Relaxed structures from a DFT study of interstitial Ni in GaSb (F-43m)

They can include metastable forms and reference structures, such as a clean host or a free molecule. Learned potentials proposed many of the starting structures, and made any amorphous part.

A periodic cell (Ga27NiSb27, charge +2), relaxed in r2SCAN+rVV10:
55
Lattice="9.157 0 -9.157 0 9.157 -9.157 9.157 9.157 0" pbc="T T T"
Sb 13.789 13.677 -16.834
Sb 16.761 16.799 -16.763
Sb 10.728 10.746 -16.725
Ga 12.287 15.259 -15.334
Sb 10.702 7.604 -13.753
Sb 13.785 10.618 -13.778
Sb 16.845 13.677 -13.785
Sb 13.82 16.732 -13.801
Sb 7.684 10.72 -13.711
Sb 10.814 13.782 -13.661
Ga 6.202 6.1 -12.279
Ga 9.175 9.134 -12.231
Ga 12.242 12.092 -12.233
Ga 9.223 15.318 -12.15
Ni 12.028 15.735 -12.168
Ga 12.191 18.228 -12.201
Sb 13.635 13.829 -10.827
Sb 10.706 4.557 -10.702
Sb 7.656 7.605 -10.695
Sb 13.755 7.603 -10.7
Sb 4.577 10.61 -10.718
Sb 10.696 10.627 -10.688
Sb 16.71 10.761 -10.725
Sb 7.667 13.712 -10.694
Sb 10.523 16.894 -10.502
Ga 6.035 3.192 -9.211
Ga 9.184 6.094 -9.173
Ga 6.121 9.139 -9.177
Ga 12.238 9.13 -9.165
Ga 9.181 12.187 -9.176
Ga 6.142 15.27 -9.179
Ga 12.15 15.323 -9.185
Ga 9.009 0.254 -9.02
Sb 4.595 7.602 -7.659
Sb 7.66 10.642 -7.66
Sb 13.714 10.728 -7.686
Sb 10.692 13.709 -7.655
Sb 7.639 4.586 -7.646
Sb 10.704 7.602 -7.642
Ga 6.126 0.155 -6.129
Ga 3.053 3.061 -6.097
Ga 9.194 3.161 -6.064
Ga 0.023 6.115 -6.137
Ga 6.124 6.111 -6.112
Ga 3.067 9.125 -6.128
Ga 9.178 9.139 -6.118
Ga 6.14 12.177 -6.132
Sb 4.597 4.565 -4.591
Sb 7.676 7.596 -4.582
Sb 10.717 10.614 -4.579
Ga 0.045 3.036 -3.071
Ga 3.072 6.094 -3.069
Ga 6.138 9.12 -3.063
Ga 6.104 3.06 -3.047
Ga 3.079 3.037 -0.041

A periodic cell (Ga27NiSb27, charge +4), relaxed in r2SCAN+rVV10:
55
Lattice="9.157 0 -9.157 0 9.157 -9.157 9.157 9.157 0" pbc="T T T"
Sb 10.712 10.681 -16.767
Sb 13.718 13.734 -16.801
Sb 16.762 16.759 -16.783
Ga 9.144 6.118 -15.254
Ga 12.185 9.131 -15.255
Ga 15.207 12.233 -15.256
Sb 13.71 10.651 -13.751
Sb 13.658 16.724 -13.821
Sb 10.668 7.6 -13.729
Sb 7.633 10.681 -13.687
Sb 10.644 13.714 -13.743
Sb 16.734 13.73 -13.734
Ga 12.122 12.145 -12.264
Ga 9.152 3.064 -12.195
Ga 9.15 9.133 -12.217
Ga 15.214 9.151 -12.212
Ga 6.106 6.159 -12.138
Ga 3.09 9.196 -12.132
Ni 12.886 15.955 -11.51
Sb 10.569 16.75 -10.758
Sb 10.675 4.567 -10.691
Sb 13.699 7.613 -10.692
Sb 10.635 10.647 -10.671
Sb 16.756 10.66 -10.719
Sb 13.66 13.623 -10.748
Sb 7.59 13.733 -10.671
Sb 7.635 7.643 -10.634
Sb 4.602 10.705 -10.64
Ga 12.189 3.077 -9.166
Ga 9.151 6.089 -9.175
Ga 15.228 6.132 -9.167
Ga 12.187 9.15 -9.18
Ga 9.139 12.236 -9.182
Ga 9.131 0.07 -9.085
Ga 6.13 3.055 -9.098
Ga 3.086 6.184 -9.131
Ga 6.121 9.2 -9.132
Sb 10.633 7.637 -7.657
Sb 10.674 13.736 -7.67
Sb 7.636 4.578 -7.614
Sb 4.611 7.65 -7.61
Sb 7.633 10.722 -7.599
Sb 13.685 10.654 -7.638
Ga 12.117 6.073 -6.172
Ga 6.137 0.065 -6.09
Ga 9.131 3.031 -6.116
Ga 3.051 3.072 -6.101
Ga 6.081 6.089 -6.107
Ga 9.129 9.161 -6.108
Sb 4.559 4.568 -4.576
Sb 7.575 7.637 -4.602
Sb 10.671 10.642 -4.589
Ga 6.083 3.078 -3.058
Ga 3.039 6.1 -3.062
Ga 9.06 6.074 -3.12

A periodic cell (Ga27NiSb27), relaxed in r2SCAN+rVV10:
55
Lattice="9.157 0 -9.157 0 9.157 -9.157 9.157 9.157 0" pbc="T T T"
Sb 10.701 10.663 -16.803
Sb 13.734 13.724 -16.789
Sb 16.808 16.749 -16.808
Ga 9.172 12.178 -15.289
Ga 15.302 18.288 -15.298
Ga 9.168 6.097 -15.242
Ga 12.217 9.155 -15.247
Ga 12.227 15.236 -15.247
Sb 10.683 7.638 -13.724
Sb 7.637 10.671 -13.743
Sb 13.743 10.693 -13.744
Sb 16.794 13.727 -13.735
Sb 10.608 13.766 -13.713
Sb 13.721 16.852 -13.723
Ni 13.018 14.453 -13.007
Ga 12.206 6.104 -12.205
Ga 9.157 9.162 -12.195
Ga 15.245 9.158 -12.217
Ga 12.236 12.231 -12.229
Ga 15.248 15.235 -12.23
Sb 10.678 4.584 -10.677
Sb 7.605 7.617 -10.701
Sb 13.727 7.636 -10.682
Sb 4.587 10.693 -10.682
Sb 10.701 10.714 -10.7
Sb 16.804 10.662 -10.702
Sb 7.613 13.729 -10.675
Sb 10.696 16.774 -10.692
Sb 13.726 13.761 -10.601
Ga 9.15 6.119 -9.154
Ga 15.24 6.094 -9.163
Ga 6.103 9.154 -9.162
Ga 12.197 9.161 -9.158
Ga 9.167 12.22 -9.162
Ga 15.296 12.174 -9.163
Ga 9.169 18.294 -9.169
Ga 3.032 6.128 -9.11
Sb 7.639 4.57 -7.634
Sb 4.589 7.639 -7.615
Sb 10.699 7.615 -7.609
Sb 7.647 10.675 -7.645
Sb 13.745 10.667 -7.634
Sb 10.682 13.729 -7.609
Ga 3.072 3.046 -6.107
Ga 6.11 6.092 -6.106
Ga 9.165 9.154 -6.103
Ga 6.12 12.207 -6.116
Sb 4.579 4.58 -4.575
Sb 7.616 7.643 -4.585
Sb 10.682 10.695 -4.586
Ga 6.11 3.046 -3.067
Ga 0.008 3.056 -3.054
Ga 3.035 0.033 -3.037
Ga 9.108 6.133 -3.027
Ga 3.053 3.055 -0.008

A periodic cell (Ga27NiSb27, charge +1, atomic moments summing to 0.7 μB), relaxed in r2SCAN+rVV10:
55
Lattice="9.157 0 -9.157 0 9.157 -9.157 9.157 9.157 0" pbc="T T T"
Sb 10.702 10.658 -16.8
Sb 13.741 13.711 -16.795
Sb 16.8 16.74 -16.798
Ga 9.173 12.186 -15.295
Ga 12.248 15.245 -15.254
Ga 15.304 18.304 -15.3
Ga 12.214 9.158 -15.247
Sb 10.682 7.629 -13.725
Sb 7.639 10.668 -13.74
Sb 13.743 10.682 -13.744
Sb 16.796 13.712 -13.741
Sb 10.613 13.755 -13.706
Sb 13.713 16.85 -13.711
Ni 13.013 14.444 -13.003
Ga 12.207 6.107 -12.206
Ga 9.155 9.162 -12.201
Ga 15.244 9.161 -12.213
Ga 12.23 12.219 -12.225
Ga 15.254 15.243 -12.247
Sb 10.678 4.579 -10.677
Sb 7.603 7.606 -10.698
Sb 13.726 7.628 -10.68
Sb 4.589 10.691 -10.682
Sb 10.69 10.697 -10.69
Sb 16.802 10.658 -10.704
Sb 7.62 13.727 -10.685
Sb 10.682 16.782 -10.678
Sb 13.712 13.75 -10.605
Ga 6.146 3.025 -9.166
Ga 9.155 6.122 -9.156
Ga 15.245 6.101 -9.167
Ga 6.105 9.162 -9.164
Ga 12.202 9.161 -9.155
Ga 9.166 12.233 -9.163
Ga 9.155 18.307 -9.156
Ga 3.035 6.149 -9.112
Sb 7.638 4.569 -7.634
Sb 4.594 7.639 -7.611
Sb 10.697 7.604 -7.604
Sb 7.651 10.669 -7.648
Sb 13.743 10.665 -7.637
Sb 10.689 13.725 -7.616
Ga 3.073 3.052 -6.108
Ga 0.014 6.1 -6.088
Ga 6.11 6.097 -6.105
Ga 9.166 9.16 -6.103
Ga 6.12 12.206 -6.119
Sb 4.579 4.577 -4.576
Sb 7.613 7.642 -4.587
Sb 10.684 10.691 -4.588
Ga 0.012 3.059 -3.053
Ga 6.11 3.054 -3.069
Ga 3.024 0.045 -3.024
Ga 9.114 6.153 -3.031
Ga 3.051 3.058 -0.011

A periodic cell (Ga27NiSb27, charge +3, atomic moments summing to 0.7 μB), relaxed in r2SCAN+rVV10:
55
Lattice="9.157 0 -9.157 0 9.157 -9.157 9.157 9.157 0" pbc="T T T"
Sb 10.704 10.679 -16.769
Sb 13.718 13.73 -16.804
Sb 16.763 16.763 -16.785
Ga 12.189 9.136 -15.252
Ga 15.216 12.231 -15.258
Ga 18.296 15.274 -15.259
Sb 13.67 16.729 -13.817
Sb 10.667 7.602 -13.733
Sb 7.628 10.677 -13.695
Sb 13.715 10.655 -13.75
Sb 10.648 13.714 -13.747
Sb 16.742 13.725 -13.728
Ga 12.132 12.156 -12.259
Ga 9.142 3.06 -12.202
Ga 12.191 6.101 -12.212
Ga 6.103 6.161 -12.164
Ga 9.149 9.136 -12.213
Ga 3.079 9.191 -12.151
Ga 15.222 9.154 -12.208
Ni 12.901 15.97 -11.495
Sb 10.669 4.563 -10.69
Sb 13.703 7.616 -10.692
Sb 4.592 10.692 -10.652
Sb 10.643 10.651 -10.675
Sb 16.757 10.667 -10.704
Sb 13.666 13.638 -10.732
Sb 7.591 13.728 -10.678
Sb 10.574 16.742 -10.732
Sb 7.629 7.641 -10.645
Ga 12.19 3.071 -9.164
Ga 9.148 6.095 -9.17
Ga 15.23 6.126 -9.168
Ga 12.191 9.153 -9.172
Ga 9.139 12.232 -9.179
Ga 9.13 0.068 -9.103
Ga 6.12 3.064 -9.113
Ga 3.066 6.178 -9.139
Ga 6.116 9.195 -9.132
Sb 10.641 7.635 -7.655
Sb 10.673 13.729 -7.658
Sb 7.629 4.581 -7.617
Sb 4.599 7.645 -7.616
Sb 7.634 10.714 -7.604
Sb 13.693 10.665 -7.636
Ga 12.127 6.073 -6.169
Ga 6.125 0.064 -6.1
Ga 9.129 3.035 -6.114
Ga 3.037 3.064 -6.101
Ga 6.078 6.096 -6.102
Ga 9.135 9.162 -6.105
Sb 4.555 4.567 -4.578
Sb 7.583 7.635 -4.599
Sb 10.674 10.642 -4.572
Ga 6.08 3.073 -3.058
Ga 9.071 6.074 -3.114

A periodic cell (Ga27NiSb27, charge +3, atomic moments summing to 2 μB), relaxed in r2SCAN+rVV10:
55
Lattice="9.157 0 -9.157 0 9.157 -9.157 9.157 9.157 0" pbc="T T T"
Sb 10.702 10.694 -16.769
Sb 13.725 13.721 -16.804
Sb 16.766 16.771 -16.786
Ga 12.185 9.146 -15.257
Ga 15.219 12.216 -15.257
Ga 18.293 15.268 -15.261
Sb 10.65 13.715 -13.753
Sb 13.677 16.732 -13.82
Sb 10.664 7.611 -13.737
Sb 7.625 10.692 -13.696
Sb 13.715 10.653 -13.749
Sb 16.741 13.732 -13.732
Ga 12.13 12.148 -12.268
Ga 12.181 6.111 -12.211
Ga 6.111 6.161 -12.178
Ga 9.139 9.147 -12.211
Ga 3.076 9.189 -12.159
Ga 15.227 9.158 -12.206
Ga 18.296 12.21 -12.206
Ni 12.915 15.985 -11.48
Sb 10.666 4.561 -10.69
Sb 13.714 7.603 -10.691
Sb 10.655 10.651 -10.684
Sb 16.756 10.678 -10.703
Sb 13.663 13.646 -10.732
Sb 7.601 13.716 -10.681
Sb 10.569 16.735 -10.719
Sb 7.629 7.644 -10.649
Sb 4.594 10.695 -10.646
Ga 12.192 3.069 -9.165
Ga 9.147 6.102 -9.167
Ga 15.238 6.117 -9.163
Ga 12.195 9.157 -9.168
Ga 9.141 12.215 -9.175
Ga 9.13 0.067 -9.103
Ga 6.123 3.055 -9.113
Ga 3.057 6.166 -9.129
Ga 6.113 9.19 -9.13
Sb 10.652 7.63 -7.654
Sb 10.666 13.732 -7.653
Sb 7.624 4.59 -7.62
Sb 4.593 7.646 -7.618
Sb 7.636 10.706 -7.607
Sb 13.695 10.679 -7.638
Ga 12.133 6.063 -6.168
Ga 6.13 0.063 -6.109
Ga 9.123 3.039 -6.113
Ga 6.071 6.102 -6.097
Ga 9.137 9.159 -6.102
Ga 12.188 12.21 -6.101
Sb 4.548 4.566 -4.581
Sb 7.59 7.627 -4.596
Sb 10.665 10.656 -4.576
Ga 9.073 6.062 -3.11
Ga 6.067 3.07 -3.049

A periodic cell (Ga27NiSb27), relaxed in r2SCAN+rVV10:
55
Lattice="9.157 0 -9.157 0 9.157 -9.157 9.157 9.157 0" pbc="T T T"
Sb 10.68 10.684 -16.786
Sb 13.698 13.751 -16.792
Sb 16.764 16.804 -16.805
Ga 15.251 12.244 -15.285
Ga 18.281 15.276 -15.269
Sb 10.658 7.633 -13.752
Sb 7.601 10.698 -13.752
Sb 13.719 10.763 -13.751
Sb 10.643 13.739 -13.737
Sb 16.76 13.757 -13.742
Sb 13.707 16.803 -13.75
Ga 12.16 6.105 -12.199
Ga 15.206 9.142 -12.226
Ga 9.131 9.156 -12.244
Ga 12.143 12.205 -12.183
Ga 18.274 12.21 -12.223
Ga 15.223 15.27 -12.221
Sb 10.629 4.575 -10.675
Sb 7.615 7.638 -10.717
Sb 13.701 7.626 -10.679
Sb 4.55 10.696 -10.704
Sb 10.639 10.662 -10.679
Sb 16.74 10.677 -10.712
Sb 7.582 13.73 -10.678
Sb 13.704 13.738 -10.694
Sb 10.648 16.791 -10.693
Ga 12.187 3.058 -9.165
Ga 9.116 6.122 -9.154
Ga 15.23 6.11 -9.151
Ga 6.114 9.188 -9.211
Ga 12.189 9.152 -9.155
Ga 18.294 9.176 -9.172
Ga 9.131 12.212 -9.162
Ga 15.236 12.219 -9.169
Ga 12.159 15.244 -9.162
Sb 4.582 7.658 -7.721
Sb 7.585 4.603 -7.627
Sb 10.662 7.636 -7.637
Sb 7.601 10.698 -7.643
Sb 13.706 10.697 -7.644
Sb 10.647 13.737 -7.625
Ga 9.131 3.061 -6.121
Ga 6.05 6.116 -6.096
Ga 12.175 6.108 -6.096
Ga 3.051 9.147 -6.112
Ga 9.154 9.188 -6.137
Ga 15.236 9.169 -6.122
Ga 12.185 12.212 -6.108
Ni 5.18 8.308 -5.238
Sb 4.533 4.587 -4.578
Sb 7.653 7.662 -4.612
Sb 10.659 10.696 -4.585
Ga 6.069 3.059 -3.072
Ga 12.179 9.158 -3.06
Ga 9.107 6.089 -3.036

A periodic cell (Ga64NiSb64, charge +1, atomic moments summing to 0.7 μB), relaxed in r2SCAN+rVV10:
129
Lattice="-12.2093 0 12.2093 0 12.2093 12.2093 -12.2093 12.2093 0" pbc="T T T"
Ga -0.004 0.004 0.004
Ga -3.047 3.045 0
Ga -9.181 9.197 0.037
Ga -0.003 3.046 3.046
Ga -9.152 6.109 3.053
Ga -3.051 6.104 3.051
Ga -12.216 9.161 3.062
Ga -6.108 9.154 3.054
Ga -9.163 12.222 3.069
Sb -4.58 4.575 4.577
Sb -7.631 7.631 4.583
Sb -10.683 10.68 4.581
Sb -13.738 13.73 4.576
Ga -9.153 3.055 6.108
Ga -3.05 3.05 6.101
Ga -12.201 6.1 6.101
Ga -6.104 6.104 6.103
Ga -15.244 9.144 6.108
Ga -9.157 9.157 6.106
Ga -3.056 9.154 6.107
Ga -12.21 12.208 6.102
Ga -6.103 12.204 6.102
Ga -9.152 15.25 6.108
Sb -7.631 4.583 7.63
Sb -10.681 7.627 7.628
Sb -4.584 7.631 7.63
Sb -13.731 10.678 7.632
Sb -7.629 10.681 7.628
Sb -16.79 13.73 7.637
Sb -10.682 13.727 7.629
Sb -13.735 16.786 7.635
Ga -9.179 0.044 9.177
Ga -12.216 3.061 9.158
Ga -6.109 3.056 9.152
Ga -15.246 6.101 9.151
Ga -9.157 6.106 9.156
Ga -3.054 6.11 9.151
Ga -12.206 9.152 9.155
Ga -6.107 9.157 9.156
Ga -0.038 9.198 9.181
Ga -15.267 12.197 9.158
Ga -9.155 12.205 9.155
Ga -3.07 12.222 9.161
Ga -6.109 15.249 9.151
Ga -12.202 15.262 9.154
Sb -10.683 4.577 10.681
Sb -13.732 7.627 10.682
Sb -7.629 7.627 10.68
Sb -16.82 10.665 10.676
Sb -10.681 10.677 10.68
Sb -4.582 10.681 10.682
Sb -13.738 13.732 10.686
Sb -7.63 13.727 10.682
Sb -19.842 13.751 10.693
Sb -16.784 16.784 10.675
Sb -10.68 16.802 10.681
Sb -13.751 19.846 10.688
Ga -9.161 3.062 12.215
Ga -18.275 6.07 12.203
Ga -12.209 6.101 12.207
Ga -6.103 6.101 12.2
Ga -15.264 9.157 12.201
Ga -9.156 9.152 12.205
Ga -3.063 9.162 12.215
Ga -18.327 12.208 12.209
Ga -12.205 12.207 12.205
Ga -6.103 12.208 12.209
Ga -15.26 15.264 12.207
Ga -9.155 15.261 12.202
Ga -12.206 18.335 12.205
Sb -13.737 4.576 13.735
Sb -16.789 7.632 13.734
Sb -10.684 7.627 13.731
Sb -13.734 10.683 13.733
Sb -7.633 10.68 13.73
Sb -22.891 13.733 13.735
Sb -16.787 13.729 13.728
Sb -10.685 13.733 13.737
Sb -4.577 13.73 13.736
Sb -19.834 16.787 13.731
Sb -13.727 16.79 13.726
Sb -7.635 16.786 13.734
Sb -16.787 19.828 13.73
Sb -13.738 22.89 13.737
Sb -19.846 10.698 13.76
Sb -10.688 19.845 13.75
Ga -9.153 6.102 15.244
Ga -6.11 9.145 15.243
Ga -12.203 9.156 15.262
Ga -15.26 12.209 15.259
Ga -9.16 12.197 15.265
Ga -18.312 15.258 15.255
Ga -12.208 15.263 15.259
Ga -6.103 15.258 15.259
Ga -15.258 18.31 15.257
Ga -15.263 24.413 15.261
Sb -13.735 7.633 16.788
Sb -16.786 10.677 16.784
Sb -10.677 10.665 16.816
Sb -19.833 13.736 16.791
Sb -13.729 13.729 16.786
Sb -7.638 13.73 16.789
Sb -22.871 16.768 16.772
Sb -16.785 16.779 16.783
Sb -10.676 16.784 16.783
Sb -19.832 19.823 16.775
Sb -13.73 19.828 16.786
Sb -16.778 22.853 16.777
Ga -12.202 6.073 18.275
Ga -12.21 12.207 18.325
Ga -6.064 12.208 18.271
Ga -15.256 15.258 18.311
Ga -18.312 18.306 18.31
Ga -21.333 21.345 18.317
Sb -13.76 10.698 19.844
Sb -16.792 13.736 19.832
Sb -10.695 13.75 19.839
Sb -19.835 16.773 19.834
Sb -13.732 16.786 19.833
Sb -16.776 19.822 19.83
Sb -22.968 19.851 19.867
Sb -19.857 22.957 19.854
Ni -20.564 20.543 20.57
Ga -21.35 18.312 21.349
Ga -18.32 21.345 21.329
Sb -13.735 13.733 22.89
Sb -16.772 16.768 22.869
Sb -22.895 22.907 22.895
Sb -19.866 19.849 22.97

A periodic cell (Ga64NiSb64), relaxed in r2SCAN+rVV10:
129
Lattice="-12.2093 0 12.2093 0 12.2093 12.2093 -12.2093 12.2093 0" pbc="T T T"
Ga -3.05 3.048 0.004
Ga -9.181 9.18 0.04
Ga -3.049 0.005 3.048
Ga -0.004 3.048 3.048
Ga -6.107 3.052 3.053
Ga -3.056 6.104 3.054
Ga -12.214 9.16 3.059
Ga -6.104 9.152 3.05
Ga -9.163 12.213 3.059
Sb -4.58 4.576 4.579
Sb -7.63 7.628 4.576
Sb -10.686 10.684 4.585
Sb -13.734 13.735 4.584
Ga -3.055 3.052 6.106
Ga -12.204 6.1 6.102
Ga -6.105 6.102 6.104
Ga -9.156 9.155 6.104
Ga -3.053 9.153 6.102
Ga -12.212 12.208 6.112
Ga -6.103 12.203 6.102
Ga -9.148 15.25 6.108
Sb -7.63 4.573 7.628
Sb -10.682 7.629 7.63
Sb -4.578 7.627 7.628
Sb -13.742 10.68 7.633
Sb -7.632 10.682 7.631
Sb -16.791 13.728 7.624
Sb -10.685 13.738 7.634
Sb -13.73 16.788 7.626
Ga -15.25 6.105 9.148
Ga -6.11 15.251 9.144
Ga -9.182 0.034 9.179
Ga -6.103 3.048 9.152
Ga -12.213 3.058 9.159
Ga -9.156 6.101 9.155
Ga -3.053 6.1 9.153
Ga -12.21 9.155 9.156
Ga -6.105 9.154 9.155
Ga -0.042 9.18 9.18
Ga -15.273 12.202 9.16
Ga -9.158 12.209 9.157
Ga -3.061 12.213 9.162
Ga -12.203 15.273 9.161
Sb -10.686 4.582 10.684
Sb -13.739 7.634 10.683
Sb -7.632 7.629 10.681
Sb -16.817 10.669 10.668
Sb -10.684 10.682 10.682
Sb -4.587 10.685 10.685
Sb -19.839 13.746 10.691
Sb -13.732 13.73 10.677
Sb -7.635 13.738 10.683
Sb -16.786 16.781 10.681
Sb -10.672 16.819 10.669
Sb -13.752 19.837 10.693
Ga -9.161 3.056 12.211
Ga -12.211 6.11 12.209
Ga -6.104 6.1 12.203
Ga -15.274 9.161 12.201
Ga -9.158 9.155 12.208
Ga -3.061 9.161 12.212
Ga -18.318 12.208 12.209
Ga -12.21 12.208 12.208
Ga -6.114 12.208 12.211
Ga -15.258 15.255 12.205
Ga -9.163 15.273 12.201
Ga -12.213 18.317 12.21
Ga -12.208 24.413 12.206
Sb -13.735 4.582 13.734
Sb -16.789 7.626 13.729
Sb -10.685 7.634 13.737
Sb -19.839 10.694 13.75
Sb -13.733 10.677 13.73
Sb -7.635 10.679 13.741
Sb -22.896 13.734 13.733
Sb -16.783 13.732 13.732
Sb -10.678 13.731 13.73
Sb -4.584 13.734 13.733
Sb -19.837 16.783 13.729
Sb -13.736 16.781 13.734
Sb -7.628 16.787 13.729
Sb -16.786 19.836 13.728
Sb -10.695 19.836 13.75
Sb -13.737 22.894 13.736
Ga -9.15 6.105 15.247
Ga -6.108 9.142 15.252
Ga -12.206 9.16 15.271
Ga -15.258 12.205 15.256
Ga -9.161 12.203 15.271
Ga -18.313 15.256 15.256
Ga -12.207 15.256 15.256
Ga -15.259 18.311 15.257
Ga -9.155 18.31 15.26
Sb -13.732 7.624 16.788
Sb -16.785 10.68 16.783
Sb -10.671 10.669 16.812
Sb -19.838 13.73 16.785
Sb -13.734 13.732 16.781
Sb -7.625 13.729 16.788
Sb -22.869 16.77 16.771
Sb -16.781 16.779 16.78
Sb -10.682 16.781 16.783
Sb -19.84 19.83 16.781
Sb -13.73 19.834 16.785
Sb -16.77 22.866 16.767
Ga -12.21 12.208 18.315
Ga -15.259 15.256 18.311
Ga -9.154 15.257 18.311
Ga -24.407 18.279 18.28
Ga -18.308 18.312 18.308
Ga -21.35 21.345 18.325
Ga -15.253 21.352 18.315
Ga -18.281 24.4 18.279
Sb -13.752 10.695 19.837
Sb -16.787 13.73 19.837
Sb -10.694 13.746 19.837
Sb -19.834 16.786 19.831
Sb -13.731 16.783 19.835
Sb -16.782 19.832 19.837
Sb -22.967 19.859 19.854
Sb -19.86 22.96 19.855
Ni -20.546 20.54 20.551
Ga -21.346 18.328 21.346
Ga -18.329 21.344 21.348
Sb -13.735 13.735 22.895
Sb -16.772 16.768 22.866
Sb -22.891 22.888 22.89
Sb -19.855 19.856 22.969
Ga -18.28 18.277 24.407

A periodic cell (Ga64NiSb64), relaxed in r2SCAN+rVV10:
129
Lattice="-12.2093 0 12.2093 0 12.2093 12.2093 -12.2093 12.2093 0" pbc="T T T"
Ga -6.106 3.055 3.061
Ga -3.06 6.114 3.059
Ga -12.204 9.159 3.062
Ga -9.146 12.202 3.056
Ga -12.212 15.256 3.055
Sb -7.611 7.648 4.504
Sb -4.595 4.602 4.592
Sb -10.656 10.669 4.594
Sb -13.737 13.733 4.582
Ga -3.064 3.056 6.103
Ga -12.219 6.103 6.114
Ga -6.133 6.11 6.123
Ga -0.006 6.105 6.109
Ga -9.142 9.132 6.12
Ga -12.205 12.199 6.105
Ga -9.157 15.257 6.108
Ni -6.986 8.312 6.967
Sb -7.642 4.567 7.64
Sb -10.695 7.625 7.639
Sb -4.526 7.65 7.613
Sb -13.741 10.684 7.631
Sb -7.618 10.755 7.618
Sb -16.79 13.733 7.632
Sb -10.684 13.732 7.631
Sb -13.744 16.788 7.633
Ga -6.134 9.134 9.149
Ga -3.061 12.201 9.149
Ga -6.116 3.039 9.155
Ga -9.167 6.1 9.162
Ga -12.222 9.146 9.151
Ga -18.315 9.155 9.158
Ga -0.005 9.151 9.157
Ga -15.264 12.207 9.159
Ga -9.194 12.196 9.19
Ga -12.212 15.26 9.157
Ga -6.109 15.256 9.155
Ga -15.28 18.286 9.184
Ga -9.162 18.31 9.16
Sb -10.692 4.574 10.689
Sb -13.735 7.622 10.679
Sb -7.645 7.621 10.696
Sb -16.789 10.683 10.685
Sb -10.7 10.656 10.699
Sb -4.598 10.668 10.659
Sb -19.848 13.733 10.684
Sb -13.736 13.735 10.685
Sb -7.633 13.73 10.682
Sb -16.814 16.775 10.696
Sb -10.688 16.787 10.687
Sb -13.746 19.841 10.683
Ga -12.217 6.098 12.216
Ga -9.157 9.146 12.224
Ga -15.25 9.156 12.196
Ga -3.064 9.159 12.206
Ga -18.315 12.214 12.203
Ga -12.216 12.203 12.214
Ga -6.107 12.199 12.206
Ga -0.003 12.206 12.212
Ga -21.373 15.255 12.213
Ga -15.264 15.258 12.211
Ga -9.158 15.258 12.21
Ga -3.057 15.257 12.212
Ga -18.326 18.311 12.223
Ga -12.212 18.317 12.21
Ga -6.108 18.314 12.211
Ga -9.158 21.36 12.21
Sb -13.746 4.578 13.746
Sb -16.774 7.636 13.715
Sb -10.685 7.623 13.739
Sb -19.836 10.689 13.722
Sb -13.741 10.683 13.741
Sb -7.634 10.684 13.741
Sb -22.891 13.727 13.744
Sb -16.788 13.735 13.737
Sb -10.686 13.734 13.734
Sb -4.583 13.734 13.737
Sb -19.85 16.787 13.741
Sb -13.737 16.788 13.735
Sb -7.633 16.789 13.739
Sb -16.791 19.838 13.738
Sb -10.684 19.842 13.741
Sb -13.738 22.892 13.738
Ga -18.284 9.176 15.223
Ga -12.205 9.155 15.256
Ga -15.266 12.207 15.266
Ga -9.162 12.207 15.264
Ga -3.055 12.206 15.264
Ga -18.314 15.265 15.258
Ga -12.214 15.256 15.261
Ga -21.374 18.307 15.271
Ga -15.263 18.311 15.263
Ga -9.188 18.284 15.271
Ga -18.318 21.361 15.265
Sb -13.727 7.637 16.781
Sb -16.789 10.682 16.788
Sb -10.688 10.683 16.789
Sb -19.837 13.745 16.782
Sb -13.737 13.735 16.788
Sb -7.633 13.733 16.789
Sb -22.9 16.783 16.797
Sb -16.789 16.787 16.789
Sb -10.698 16.774 16.809
Sb -19.844 19.838 16.791
Sb -13.737 19.838 16.79
Sb -16.791 22.89 16.79
Ga -15.237 9.176 18.293
Ga -9.161 9.155 18.314
Ga -18.293 12.238 18.295
Ga -12.207 12.213 18.315
Ga -9.159 15.249 18.322
Ga -15.255 15.267 18.314
Ga -18.315 18.311 18.314
Ga -15.265 21.362 18.315
Ga -18.318 24.415 18.316
Sb -13.728 10.688 19.837
Sb -16.78 13.748 19.836
Sb -10.686 13.733 19.846
Sb -19.842 16.789 19.842
Sb -13.738 16.788 19.848
Sb -22.894 19.839 19.841
Sb -16.791 19.838 19.842
Sb -19.844 22.891 19.843
Ga -12.216 15.253 21.371
Ga -15.27 18.307 21.37
Ga -21.374 24.412 21.37
Sb -13.746 13.726 22.892
Sb -16.797 16.783 22.897
Sb -19.841 19.839 22.891
Sb -22.898 22.886 22.896

A periodic cell (Ga27NiSb27), relaxed in r2SCAN+rVV10:
55
Lattice="9.157 0 -9.157 0 9.157 -9.157 9.157 9.157 0" pbc="T T T"
Sb 10.635 10.665 -16.825
Sb 13.703 13.716 -16.828
Sb 16.779 16.755 -16.818
Ga 12.134 9.146 -15.28
Ga 9.137 12.179 -15.263
Ga 12.202 15.23 -15.269
Ga 15.257 18.275 -15.279
Sb 10.668 7.535 -13.751
Sb 7.617 10.645 -13.751
Sb 13.714 10.644 -13.772
Sb 16.827 13.684 -13.805
Sb 13.715 16.769 -13.755
Sb 10.684 13.696 -13.75
Ni 8.3 6.855 -12.824
Ga 6.113 6.139 -12.22
Ga 9.093 9.1 -12.202
Ga 12.222 12.172 -12.226
Ga 9.144 15.216 -12.238
Sb 10.644 4.557 -10.721
Sb 13.733 7.59 -10.707
Sb 10.684 10.611 -10.735
Sb 16.777 10.65 -10.726
Sb 4.525 10.675 -10.735
Sb 7.624 13.692 -10.707
Sb 13.782 13.71 -10.734
Sb 10.666 16.743 -10.709
Sb 7.606 7.642 -10.53
Ga 12.205 9.107 -9.178
Ga 9.159 12.143 -9.209
Ga 15.273 12.173 -9.18
Ga 6.103 15.221 -9.183
Ga 12.227 15.211 -9.217
Ga 9.164 6.053 -9.133
Ga 5.99 9.198 -9.128
Sb 13.735 10.646 -7.665
Sb 7.612 10.668 -7.652
Sb 10.702 13.674 -7.707
Sb 7.616 4.544 -7.629
Sb 4.514 7.599 -7.627
Sb 10.684 7.597 -7.635
Ga 9.165 15.2 -6.194
Ga 6.08 6.081 -6.126
Ga 9.132 9.118 -6.135
Ga 6.061 12.192 -6.147
Ga 12.205 12.165 -6.14
Sb 4.57 4.534 -4.608
Sb 7.617 7.594 -4.602
Sb 10.672 10.643 -4.619
Ga 6.097 3.019 -3.082
Ga 3.062 6.048 -3.064
Ga 6.087 9.119 -3.086
Ga 12.172 9.114 -3.085
Ga 9.153 12.164 -3.097
Ga 3.011 3.032 -0.034
Ga 9.135 9.116 -0.04
